Relaxed structures: Ba2ScAuO6

In Ba2ScAuO6, one O atom in 24 was replaced by N, F or S. All runs used one cell of 40 atoms, in which the atoms and the lattice relaxed.

Ba2ScAuO6 (Fm-3m), relaxed in HSE06 (our DFT code):
{"group": "Fm-3m", "cell": {"a": 8.156}, "sites": [["Au", "4a", 0, 0, 0], ["Ba", "8c", 0.25, 0.25, 0.25], ["O", "24e", 0, 0, 0.2439], ["Sc", "4b", 0, 0, 0.5]]}

Ba2ScAuO6 (Fm-3m), relaxed in HISS (our DFT code):
{"group": "Fm-3m", "cell": {"a": 8.119}, "sites": [["Au", "4a", 0, 0, 0], ["Ba", "8c", 0.25, 0.25, 0.25], ["O", "24e", 0, 0, 0.2429], ["Sc", "4b", 0, 0, 0.5]]}

Ba2ScAuO6 (Fm-3m), relaxed in optB88-vdW (CP2K):
{"group": "Fm-3m", "cell": {"a": 8.274}, "sites": [["Au", "4a", 0, 0, 0], ["Ba", "8c", 0.25, 0.25, 0.25], ["O", "24e", 0, 0, 0.2464], ["Sc", "4b", 0, 0, 0.5]]}

N substituting for O in Ba2ScAuO6 (Fm-3m), 1 in 24, spin-polarized, relaxed in r2SCAN (our DFT code):
{"group": "P4mm", "cell": {"a": 8.194, "c": 8.218}, "sites": [["Au", "1a", 0, 0, 0.0001], ["Au", "1b", 0.5, 0.5, 0.9983], ["Au", "2c", 0, 0.5, 0.5001], ["Ba", "4d", 0.2483, 0.2483, 0.7493], ["Ba", "4d", 0.2503, 0.2503, 0.2494], ["N", "1b", 0.5, 0.5, 0.7589], ["O", "1a", 0, 0, 0.2443], ["O", "1a", 0, 0, 0.7555], ["O", "1b", 0.5, 0.5, 0.2483], ["O", "2c", 0, 0.5, 0.2556], ["O", "2c", 0, 0.5, 0.7447], ["O", "4e", 0, 0.2448, 0.0002], ["O", "4e", 0, 0.255, 0.4998], ["O", "4f", 0.2445, 0.5, 0.5019], ["O", "4f", 0.2546, 0.5, 0.0006], ["Sc", "1a", 0, 0, 0.4982], ["Sc", "1b", 0.5, 0.5, 0.492], ["Sc", "2c", 0, 0.5, 0.9994]]}

N substituting for O in Ba2ScAuO6 (Fm-3m), 1 in 24, spin-polarized, relaxed in PBEsol (our DFT code):
{"group": "P4mm", "cell": {"a": 8.137, "c": 8.159}, "sites": [["Au", "1a", 0, 0, 0.0001], ["Au", "1b", 0.5, 0.5, 0.9979], ["Au", "2c", 0, 0.5, 0.5001], ["Ba", "4d", 0.2486, 0.2486, 0.7495], ["Ba", "4d", 0.2504, 0.2504, 0.2493], ["N", "1b", 0.5, 0.5, 0.7577], ["O", "1a", 0, 0, 0.2447], ["O", "1a", 0, 0, 0.7551], ["O", "1b", 0.5, 0.5, 0.2481], ["O", "2c", 0, 0.5, 0.2552], ["O", "2c", 0, 0.5, 0.7451], ["O", "4e", 0, 0.2451, 0.0003], ["O", "4e", 0, 0.2546, 0.4999], ["O", "4f", 0.2448, 0.5, 0.5016], ["O", "4f", 0.2542, 0.5, 0.0007], ["Sc", "1a", 0, 0, 0.4984], ["Sc", "1b", 0.5, 0.5, 0.4936], ["Sc", "2c", 0, 0.5, 0.9993]]}

N substituting for O in Ba2ScAuO6 (Fm-3m), 1 in 24, spin-polarized, relaxed in HSE06 (our DFT code):
{"group": "P4mm", "cell": {"a": 8.161, "c": 8.187}, "sites": [["Au", "1a", 0, 0, 0.0001], ["Au", "1b", 0.5, 0.5, 0.9991], ["Au", "2c", 0, 0.5, 0.5001], ["Ba", "4d", 0.2483, 0.2483, 0.7491], ["Ba", "4d", 0.2503, 0.2503, 0.2494], ["N", "1b", 0.5, 0.5, 0.7601], ["O", "1a", 0, 0, 0.2433], ["O", "1a", 0, 0, 0.7564], ["O", "1b", 0.5, 0.5, 0.2478], ["O", "2c", 0, 0.5, 0.2566], ["O", "2c", 0, 0.5, 0.7437], ["O", "4e", 0, 0.2438, 0.0002], ["O", "4e", 0, 0.2559, 0.4998], ["O", "4f", 0.2436, 0.5, 0.502], ["O", "4f", 0.2555, 0.5, 0.0004], ["Sc", "1a", 0, 0, 0.4983], ["Sc", "1b", 0.5, 0.5, 0.4916], ["Sc", "2c", 0, 0.5, 0.9994]]}

N substituting for O in Ba2ScAuO6 (Fm-3m), 1 in 24, spin-polarized, relaxed in HISS (our DFT code):
{"group": "P4mm", "cell": {"a": 8.122, "c": 8.152}, "sites": [["Au", "1a", 0, 0, 0.0001], ["Au", "1b", 0.5, 0.5, 0.9997], ["Au", "2c", 0, 0.5, 0.5], ["Ba", "4d", 0.2483, 0.2483, 0.7491], ["Ba", "4d", 0.2503, 0.2503, 0.2496], ["N", "1b", 0.5, 0.5, 0.7614], ["O", "1a", 0, 0, 0.2423], ["O", "1a", 0, 0, 0.7573], ["O", "1b", 0.5, 0.5, 0.2471], ["O", "2c", 0, 0.5, 0.2575], ["O", "2c", 0, 0.5, 0.7427], ["O", "4e", 0, 0.2429, 0.0001], ["O", "4e", 0, 0.2569, 0.4998], ["O", "4f", 0.2426, 0.5, 0.5015], ["O", "4f", 0.2565, 0.5, 0.0004], ["Sc", "1a", 0, 0, 0.4984], ["Sc", "1b", 0.5, 0.5, 0.4921], ["Sc", "2c", 0, 0.5, 0.9996]]}

F substituting for O in Ba2ScAuO6 (Fm-3m), 1 in 24, spin-polarized, relaxed in r2SCAN (our DFT code):
{"group": "P4mm", "cell": {"a": 8.169, "c": 8.325}, "sites": [["Au", "1a", 0, 0, 0.0007], ["Au", "1b", 0.5, 0.5, 0.0061], ["Au", "2c", 0, 0.5, 0.5011], ["Ba", "4d", 0.2485, 0.2485, 0.7505], ["Ba", "4d", 0.2497, 0.2497, 0.2494], ["F", "1b", 0.5, 0.5, 0.7318], ["O", "1a", 0, 0, 0.2436], ["O", "1a", 0, 0, 0.7575], ["O", "1b", 0.5, 0.5, 0.2571], ["O", "2c", 0, 0.5, 0.2579], ["O", "2c", 0, 0.5, 0.7437], ["O", "4e", 0, 0.2449, 0.0004], ["O", "4e", 0, 0.2544, 0.5009], ["O", "4f", 0.2448, 0.5, 0.5033], ["O", "4f", 0.2533, 0.5, 0.9979], ["Sc", "1a", 0, 0, 0.499], ["Sc", "1b", 0.5, 0.5, 0.4877], ["Sc", "2c", 0, 0.5, 0.0008]]}

F substituting for O in Ba2ScAuO6 (Fm-3m), 1 in 24, spin-polarized, relaxed in PBEsol (our DFT code) (doubtful):
{"group": "P4mm", "cell": {"a": 8.119, "c": 8.255}, "sites": [["Au", "1a", 0, 0, 0.0007], ["Au", "1b", 0.5, 0.5, 0.0053], ["Au", "2c", 0, 0.5, 0.5011], ["Ba", "4d", 0.2479, 0.2479, 0.7506], ["Ba", "4d", 0.25, 0.25, 0.2491], ["F", "1b", 0.5, 0.5, 0.7334], ["O", "1a", 0, 0, 0.2441], ["O", "1a", 0, 0, 0.7569], ["O", "1b", 0.5, 0.5, 0.257], ["O", "2c", 0, 0.5, 0.2574], ["O", "2c", 0, 0.5, 0.7444], ["O", "4e", 0, 0.2452, 0.0004], ["O", "4e", 0, 0.2541, 0.5009], ["O", "4f", 0.2452, 0.5, 0.5037], ["O", "4f", 0.2529, 0.5, 0.9976], ["Sc", "1a", 0, 0, 0.4984], ["Sc", "1b", 0.5, 0.5, 0.4878], ["Sc", "2c", 0, 0.5, 0.0005]]}

F substituting for O in Ba2ScAuO6 (Fm-3m), 1 in 24, spin-polarized, relaxed in HSE06 (our DFT code):
{"group": "P4mm", "cell": {"a": 8.136, "c": 8.304}, "sites": [["Au", "1a", 0, 0, 0.0007], ["Au", "1b", 0.5, 0.5, 0.0066], ["Au", "2c", 0, 0.5, 0.501], ["Ba", "4d", 0.2481, 0.2481, 0.7504], ["Ba", "4d", 0.2497, 0.2497, 0.2494], ["F", "1b", 0.5, 0.5, 0.7314], ["O", "1a", 0, 0, 0.2424], ["O", "1a", 0, 0, 0.7588], ["O", "1b", 0.5, 0.5, 0.2571], ["O", "2c", 0, 0.5, 0.2592], ["O", "2c", 0, 0.5, 0.7424], ["O", "4e", 0, 0.2441, 0.0004], ["O", "4e", 0, 0.2552, 0.5009], ["O", "4f", 0.2439, 0.5, 0.503], ["O", "4f", 0.2541, 0.5, 0.9984], ["Sc", "1a", 0, 0, 0.4987], ["Sc", "1b", 0.5, 0.5, 0.4878], ["Sc", "2c", 0, 0.5, 0.0008]]}

S substituting for O in Ba2ScAuO6 (Fm-3m), 1 in 24, relaxed in r2SCAN (our DFT code):
{"group": "P4mm", "cell": {"a": 8.196, "c": 8.436}, "sites": [["Au", "1a", 0, 0, 0.999], ["Au", "1b", 0.5, 0.5, 0.0178], ["Au", "2c", 0, 0.5, 0.4978], ["Ba", "4d", 0.2414, 0.2414, 0.7452], ["Ba", "4d", 0.2489, 0.2489, 0.2492], ["O", "1a", 0, 0, 0.2407], ["O", "1a", 0, 0, 0.7575], ["O", "1b", 0.5, 0.5, 0.2525], ["O", "2c", 0, 0.5, 0.2581], ["O", "2c", 0, 0.5, 0.7424], ["O", "4e", 0, 0.2451, 0.9984], ["O", "4e", 0, 0.2538, 0.4989], ["O", "4f", 0.2442, 0.5, 0.4952], ["O", "4f", 0.2534, 0.5, 0.0158], ["S", "1b", 0.5, 0.5, 0.7592], ["Sc", "1a", 0, 0, 0.4904], ["Sc", "1b", 0.5, 0.5, 0.4763], ["Sc", "2c", 0, 0.5, 0.9996]]}

S substituting for O in Ba2ScAuO6 (Fm-3m), 1 in 24, relaxed in PBEsol (our DFT code):
{"group": "P4mm", "cell": {"a": 8.139, "c": 8.379}, "sites": [["Au", "1a", 0, 0, 0.9988], ["Au", "1b", 0.5, 0.5, 0.0177], ["Au", "2c", 0, 0.5, 0.498], ["Ba", "4d", 0.2415, 0.2415, 0.745], ["Ba", "4d", 0.249, 0.249, 0.2489], ["O", "1a", 0, 0, 0.2408], ["O", "1a", 0, 0, 0.7567], ["O", "1b", 0.5, 0.5, 0.2527], ["O", "2c", 0, 0.5, 0.2578], ["O", "2c", 0, 0.5, 0.7428], ["O", "4e", 0, 0.2455, 0.9982], ["O", "4e", 0, 0.2535, 0.4991], ["O", "4f", 0.2447, 0.5, 0.496], ["O", "4f", 0.253, 0.5, 0.0159], ["S", "1b", 0.5, 0.5, 0.7583], ["Sc", "1a", 0, 0, 0.4907], ["Sc", "1b", 0.5, 0.5, 0.4766], ["Sc", "2c", 0, 0.5, 0.999]]}

S substituting for O in Ba2ScAuO6 (Fm-3m), 1 in 24, relaxed in HSE06 (our DFT code):
{"group": "P4mm", "cell": {"a": 8.159, "c": 8.416}, "sites": [["Au", "1a", 0, 0, 0.9993], ["Au", "1b", 0.5, 0.5, 0.0185], ["Au", "2c", 0, 0.5, 0.4978], ["Ba", "4d", 0.2413, 0.2413, 0.7449], ["Ba", "4d", 0.2491, 0.2491, 0.2492], ["O", "1a", 0, 0, 0.2398], ["O", "1a", 0, 0, 0.7595], ["O", "1b", 0.5, 0.5, 0.2524], ["O", "2c", 0, 0.5, 0.2594], ["O", "2c", 0, 0.5, 0.7405], ["O", "4e", 0, 0.2443, 0.9985], ["O", "4e", 0, 0.2547, 0.4987], ["O", "4f", 0.2433, 0.5, 0.4949], ["O", "4f", 0.2544, 0.5, 0.0159], ["S", "1b", 0.5, 0.5, 0.76], ["Sc", "1a", 0, 0, 0.4893], ["Sc", "1b", 0.5, 0.5, 0.4767], ["Sc", "2c", 0, 0.5, 0.0005]]}

S substituting for O in Ba2ScAuO6 (Fm-3m), 1 in 24, relaxed in HISS (our DFT code):
{"group": "P4mm", "cell": {"a": 8.124, "c": 8.37}, "sites": [["Au", "1a", 0, 0, 0.9994], ["Au", "1b", 0.5, 0.5, 0.0184], ["Au", "2c", 0, 0.5, 0.4977], ["Ba", "4d", 0.2414, 0.2414, 0.7456], ["Ba", "4d", 0.249, 0.249, 0.2497], ["O", "1a", 0, 0, 0.2385], ["O", "1a", 0, 0, 0.7602], ["O", "1b", 0.5, 0.5, 0.2518], ["O", "2c", 0, 0.5, 0.2601], ["O", "2c", 0, 0.5, 0.7393], ["O", "4e", 0, 0.2433, 0.9985], ["O", "4e", 0, 0.2557, 0.4985], ["O", "4f", 0.2422, 0.5, 0.4943], ["O", "4f", 0.2555, 0.5, 0.0151], ["S", "1b", 0.5, 0.5, 0.76], ["Sc", "1a", 0, 0, 0.491], ["Sc", "1b", 0.5, 0.5, 0.4771], ["Sc", "2c", 0, 0.5, 0.0013]]}

S substituting for O in Ba2ScAuO6 (Fm-3m), 1 in 24, relaxed in optB88-vdW (CP2K):
{"group": "P4mm", "cell": {"a": 8.281, "c": 8.522}, "sites": [["Au", "1a", 0, 0, 0.9984], ["Au", "1b", 0.5, 0.5, 0.0176], ["Au", "2c", 0, 0.5, 0.4981], ["Ba", "4d", 0.2418, 0.2418, 0.7458], ["Ba", "4d", 0.2486, 0.2486, 0.2493], ["O", "1a", 0, 0, 0.242], ["O", "1a", 0, 0, 0.7549], ["O", "1b", 0.5, 0.5, 0.2535], ["O", "2c", 0, 0.5, 0.2571], ["O", "2c", 0, 0.5, 0.745], ["O", "4e", 0, 0.2468, 0.9976], ["O", "4e", 0, 0.2521, 0.4982], ["O", "4f", 0.246, 0.5, 0.4964], ["O", "4f", 0.2515, 0.5, 0.0156], ["S", "1b", 0.5, 0.5, 0.7582], ["Sc", "1a", 0, 0, 0.4909], ["Sc", "1b", 0.5, 0.5, 0.4756], ["Sc", "2c", 0, 0.5, 0.9981]]}
